Relaxed structures: MgCd3S2Te2

Films of MgCd3S2Te2 with (010) faces were cut to different thicknesses. Each has the bulk's composition, and bare surfaces. Indices refer to the conventional cell of the ordered crystal (Cm). The in-plane lattice was held at the bulk's, and all atoms relaxed.

The (010) surface of MgCd3S2Te2 (Cm), 4.3 Å film, relaxed in HSE06 (VASP):
16
Lattice="7.5599 0.0073 0 -2.7247 14.1813 0 0 0 15.1749" pbc="T T F"
Te 6.393 4.726 5.852
Te 1.492 0.882 5.953
S 3.793 8.172 6.714
S 1.322 11.618 6.747
Cd 1.081 3.468 6.882
Mg 0.933 13.921 7.218
Cd 5.944 7.063 7.303
Cd 4.734 3.365 7.59
Cd 3.372 10.456 7.585
Cd 4.582 14.153 7.871
Mg 2.295 6.83 7.957
Cd -0.281 10.559 8.293
S 2.684 4.527 8.428
S 5.155 1.081 8.461
Te 0.129 7.973 9.222
Te 5.031 11.817 9.323

The (010) surface of MgCd3S2Te2 (Cm), 4.3 Å film, relaxed in PBEsol (VASP):
16
Lattice="7.475 -0.0004 0 -2.7083 14.061 0 0 0 15.1749" pbc="T T F"
Te 1.465 0.892 5.944
Te 6.326 4.677 5.883
S 3.743 8.098 6.656
S 1.305 11.506 6.682
Cd 1.075 3.436 6.939
Mg 0.897 13.794 7.245
Cd 5.86 7 7.323
Cd 4.68 3.324 7.611
Cd 3.326 10.354 7.564
Mg 2.251 6.763 7.93
Cd 4.506 14.031 7.852
Cd -0.28 10.467 8.236
S 5.097 1.067 8.519
S 2.659 4.476 8.493
Te 0.11 7.923 9.231
Te 4.972 11.707 9.292

The (010) surface of MgCd3S2Te2 (Cm), 4.3 Å film, relaxed in r2SCAN (VASP):
16
Lattice="7.5455 -0.0054 0 -2.7434 14.165 0 0 0 15.1749" pbc="T T F"
Te 6.378 4.709 5.847
Te 1.49 0.884 5.944
S 3.773 8.154 6.703
S 1.305 11.602 6.724
Cd 1.069 3.457 6.906
Mg 0.905 13.898 7.221
Cd 5.918 7.037 7.315
Cd 4.716 3.352 7.588
Cd 3.344 10.434 7.587
Cd 4.546 14.119 7.86
Mg 2.277 6.815 7.953
Cd -0.303 10.54 8.269
S 5.144 1.071 8.472
S 2.677 4.52 8.451
Te 0.118 7.966 9.231
Te 5.006 11.792 9.328

The (010) surface of MgCd3S2Te2 (Cm), 6.5 Å film, relaxed in HSE06 (VASP):
24
Lattice="7.5599 0.0073 0 -2.7247 14.1813 0 0 0 17.3499" pbc="T T F"
Te 1.466 0.908 6.205
Te 6.145 4.358 6.167
S 1.228 11.689 6.486
S 3.49 7.919 6.552
Cd 5.768 7.005 6.841
Cd 1.136 3.554 6.902
Cd 3.275 10.357 6.87
Mg 1.166 14.022 6.947
Cd 0.196 0.28 8.675
S 5.188 0.938 8.675
Cd 5.048 3.561 8.675
S 2.616 4.59 8.675
Mg 2.61 7.072 8.675
Te 0.003 8.091 8.675
Cd 0.155 10.935 8.675
Te 4.99 11.632 8.675
Cd 1.136 3.554 10.448
Mg 1.166 14.022 10.403
Cd 5.768 7.005 10.508
Cd 3.275 10.357 10.48
S 3.49 7.919 10.798
S 1.228 11.689 10.864
Te 1.466 0.908 11.145
Te 6.145 4.358 11.183

The (010) surface of MgCd3S2Te2 (Cm), 6.5 Å film, relaxed in PBEsol (VASP):
24
Lattice="7.475 -0.0004 0 -2.7083 14.061 0 0 0 17.3499" pbc="T T F"
Te 1.425 0.891 6.197
Te 6.062 4.314 6.174
S 3.428 7.839 6.532
S 1.195 11.568 6.468
Cd 1.101 3.507 6.946
Cd 5.684 6.935 6.891
Cd 3.223 10.25 6.925
Mg 1.147 13.901 6.957
Cd 0.216 0.309 8.675
S 5.156 0.947 8.675
Cd 5.014 3.539 8.675
S 2.601 4.53 8.675
Mg 2.588 7.005 8.675
Te 0.002 8.049 8.675
Cd 0.173 10.873 8.675
Te 4.939 11.55 8.675
Cd 1.101 3.507 10.404
Cd 3.223 10.25 10.425
Mg 1.147 13.901 10.393
Cd 5.684 6.935 10.459
S 3.428 7.839 10.818
S 1.195 11.568 10.882
Te 1.425 0.891 11.153
Te 6.062 4.314 11.176

The (010) surface of MgCd3S2Te2 (Cm), 6.5 Å film, relaxed in r2SCAN (VASP):
24
Lattice="7.5455 -0.0054 0 -2.7434 14.165 0 0 0 17.3499" pbc="T T F"
Te 1.468 0.906 6.192
Te 6.115 4.335 6.157
S 3.456 7.892 6.549
S 1.213 11.674 6.473
Cd 1.113 3.542 6.916
Cd 5.73 6.975 6.861
Cd 3.246 10.327 6.893
Mg 1.153 14.006 6.939
Cd 0.215 0.299 8.675
S 5.187 0.929 8.675
Cd 5.038 3.55 8.675
S 2.608 4.58 8.675
Mg 2.585 7.053 8.675
Te -0.01 8.088 8.675
Cd 0.156 10.935 8.675
Te 4.974 11.617 8.675
Cd 1.113 3.542 10.433
Mg 1.153 14.006 10.41
Cd 5.73 6.975 10.489
Cd 3.246 10.327 10.457
S 3.456 7.892 10.801
S 1.213 11.674 10.877
Te 1.468 0.906 11.158
Te 6.115 4.335 11.193

The (010) surface of MgCd3S2Te2 (Cm), 8.7 Å film, relaxed in HSE06 (VASP):
32
Lattice="7.5599 0.0073 0 -2.7247 14.1813 0 0 0 19.5248" pbc="T T F"
Te 6.184 4.384 6.047
Te 1.409 0.948 6.109
S 1.215 11.666 6.495
S 3.565 7.901 6.576
Cd 5.836 6.975 6.94
Cd 1.083 3.549 7.027
Cd 3.233 10.309 6.986
Mg 0.977 13.962 7.083
Cd 7.519 0.216 8.39
Cd 4.949 3.499 8.418
Cd 0.081 10.846 8.58
S 5.041 0.906 8.741
S 2.607 4.582 8.734
Mg 2.698 7.055 8.663
Te 0.062 8.04 8.767
Te 4.927 11.591 8.771
Te 1.424 0.949 10.758
Te 6.29 4.5 10.754
S 3.679 7.996 10.783
S 1.244 11.673 10.791
Cd 1.444 3.755 10.945
Mg 1.336 14.146 10.862
Cd 6.156 7.307 11.135
Cd 3.587 10.59 11.107
Mg 2.339 6.871 12.442
Cd 4.595 3.218 12.538
Cd -0.28 10.64 12.498
Cd 4.473 14.066 12.585
S 4.927 0.81 12.949
S 2.577 4.576 13.03
Te 0.047 8.039 13.416
Te 4.821 11.475 13.478

The (010) surface of MgCd3S2Te2 (Cm), 8.7 Å film, relaxed in PBEsol (VASP):
32
Lattice="7.475 -0.0004 0 -2.7083 14.061 0 0 0 19.5248" pbc="T T F"
Te 1.371 0.944 6.097
Te 6.109 4.34 6.067
S 3.514 7.824 6.547
S 1.182 11.543 6.478
Cd 5.754 6.901 6.999
Cd 3.178 10.202 7.038
Cd 1.05 3.5 7.092
Mg 0.932 13.829 7.123
Cd -0.041 0.226 8.377
Cd 4.907 3.474 8.431
Cd 0.083 10.755 8.573
Mg 2.681 6.994 8.655
S 4.995 0.914 8.759
S 2.584 4.528 8.76
Te 0.055 7.975 8.8
Te 4.87 11.504 8.78
Te 1.41 0.945 10.724
Te 6.224 4.473 10.745
S 3.641 7.944 10.766
S 1.23 11.558 10.765
Mg 1.327 14.024 10.87
Cd 1.437 3.724 10.952
Cd -1.395 7.257 11.148
Cd 3.552 10.505 11.094
Mg 2.286 6.799 12.401
Cd -0.304 10.531 12.433
Cd 4.532 3.172 12.486
Cd 4.4 13.931 12.526
S 4.868 0.794 12.978
S 2.536 4.513 13.047
Te 0.017 7.975 13.428
Te 4.755 11.371 13.458

The (010) surface of MgCd3S2Te2 (Cm), 8.7 Å film, relaxed in r2SCAN (VASP):
32
Lattice="7.5455 -0.0054 0 -2.7434 14.165 0 0 0 19.5248" pbc="T T F"
Te 6.158 4.359 6.037
Te 1.409 0.949 6.097
S 1.196 11.651 6.473
S 3.537 7.873 6.569
Cd 5.802 6.94 6.961
Cd 3.196 10.277 7.003
Cd 1.06 3.537 7.053
Mg 0.957 13.942 7.075
Cd -0.034 0.222 8.387
Cd 4.939 3.485 8.418
Cd 0.071 10.84 8.569
S 5.032 0.895 8.744
S 2.6 4.574 8.744
Mg 2.684 7.04 8.665
Te 0.053 8.035 8.766
Te 4.902 11.571 8.771
Te 1.425 0.952 10.759
Te 6.274 4.489 10.754
S 3.66 7.978 10.78
S 1.228 11.656 10.781
Mg 1.312 14.123 10.86
Cd 1.443 3.758 10.956
Cd -1.405 7.305 11.138
Cd 3.567 10.568 11.107
Cd 4.567 3.194 12.522
Mg 2.329 6.86 12.45
Cd -0.312 10.62 12.471
Cd 4.43 14.022 12.564
S 4.909 0.791 12.955
S 2.568 4.569 13.052
Te 0.037 8.032 13.428
Te 4.786 11.442 13.488

The (010) surface of MgCd3S2Te2 (Cm), 10.9 Å film, relaxed in HSE06 (VASP):
40
Lattice="7.5599 0.0073 0 -2.7247 14.1813 0 0 0 21.6998" pbc="T T F"
Te 1.437 0.944 6.146
Te 6.144 4.331 6.074
S 1.158 11.661 6.523
S 3.46 7.85 6.597
Cd 5.742 6.943 6.854
Cd 3.166 10.274 6.895
Cd 1.074 3.547 7.011
Mg 1.013 13.962 7.096
Cd 0.032 0.214 8.471
Cd 4.956 3.48 8.489
Te -0.001 8.052 8.623
Te 4.921 11.578 8.604
S 5.098 0.894 8.746
S 2.602 4.575 8.718
Mg 2.615 7.041 8.724
Cd 0.081 10.873 8.674
Te 1.47 0.912 10.85
Cd 1.447 3.722 10.85
Te 6.244 4.428 10.85
Cd 6.03 7.259 10.85
S 3.555 7.956 10.85
Cd 3.56 10.565 10.85
S 1.236 11.698 10.85
Mg 1.438 14.172 10.85
S 5.098 0.894 12.954
S 2.602 4.575 12.981
Mg 2.615 7.041 12.975
Cd 0.081 10.873 13.026
Te -0.001 8.052 13.076
Te 4.921 11.578 13.096
Cd 0.032 0.214 13.229
Cd 4.956 3.48 13.211
Mg 1.013 13.962 14.604
Cd 1.074 3.547 14.689
Cd 5.742 6.943 14.846
Cd 3.166 10.274 14.804
S 3.46 7.85 15.103
S 1.158 11.661 15.177
Te 1.437 0.944 15.554
Te 6.144 4.331 15.626

The (010) surface of MgCd3S2Te2 (Cm), 10.9 Å film, relaxed in PBEsol (VASP):
40
Lattice="7.475 -0.0004 0 -2.7083 14.061 0 0 0 21.6998" pbc="T T F"
Te 1.396 0.935 6.147
Te 6.068 4.286 6.099
S 1.116 11.535 6.52
S 3.39 7.764 6.58
Cd 5.651 6.868 6.914
Cd 3.105 10.162 6.958
Cd 1.042 3.499 7.077
Mg 0.976 13.832 7.131
Cd 0.044 0.23 8.48
Cd 4.916 3.455 8.507
Te -0.011 7.996 8.642
Te 4.859 11.487 8.616
S 2.583 4.518 8.743
Mg 2.59 6.977 8.733
Cd 0.083 10.793 8.689
S 5.06 0.901 8.754
Te 1.456 0.892 10.85
Cd 1.429 3.679 10.85
Te 6.177 4.395 10.85
Cd 5.954 7.202 10.85
S 3.51 7.902 10.85
Cd 3.527 10.477 10.85
S 1.219 11.589 10.85
Mg 1.439 14.053 10.85
S 5.06 0.901 12.945
S 2.583 4.518 12.956
Mg 2.59 6.977 12.967
Cd 0.083 10.793 13.011
Te -0.011 7.996 13.058
Te 4.859 11.487 13.083
Cd 0.044 0.23 13.22
Cd 4.916 3.455 13.193
Cd 1.042 3.499 14.623
Mg 0.976 13.832 14.569
Cd 3.105 10.162 14.742
Cd 5.651 6.868 14.786
S 3.39 7.764 15.12
S 1.116 11.535 15.18
Te 1.396 0.935 15.553
Te 6.068 4.286 15.601

The (010) surface of MgCd3S2Te2 (Cm), 10.9 Å film, relaxed in r2SCAN (VASP):
40
Lattice="7.5455 -0.0054 0 -2.7434 14.165 0 0 0 21.6998" pbc="T T F"
Te 1.44 0.946 6.13
Te 6.115 4.308 6.062
S 1.135 11.645 6.509
S 3.428 7.818 6.592
Cd 5.707 6.91 6.877
Cd 3.123 10.237 6.912
Cd 1.05 3.536 7.028
Mg 0.996 13.944 7.087
Cd 0.046 0.225 8.464
Cd 4.942 3.465 8.486
Te -0.012 8.048 8.623
Te 4.894 11.555 8.597
S 5.095 0.883 8.744
S 2.594 4.565 8.722
Mg 2.595 7.022 8.727
Cd 0.071 10.871 8.675
Te 1.476 0.907 10.85
Cd 1.437 3.714 10.85
Te 6.224 4.413 10.85
Cd 6.003 7.248 10.85
S 3.528 7.937 10.85
Cd 3.545 10.543 10.85
S 1.225 11.686 10.85
Mg 1.427 14.153 10.85
S 5.095 0.883 12.955
S 2.594 4.565 12.978
Mg 2.595 7.022 12.972
Cd 0.071 10.871 13.025
Te -0.012 8.048 13.077
Te 4.894 11.555 13.103
Cd 0.046 0.225 13.236
Cd 4.942 3.465 13.213
Mg 0.996 13.944 14.613
Cd 1.05 3.536 14.672
Cd 5.707 6.91 14.823
Cd 3.123 10.237 14.788
S 3.428 7.818 15.108
S 1.135 11.645 15.191
Te 1.44 0.946 15.57
Te 6.115 4.308 15.638
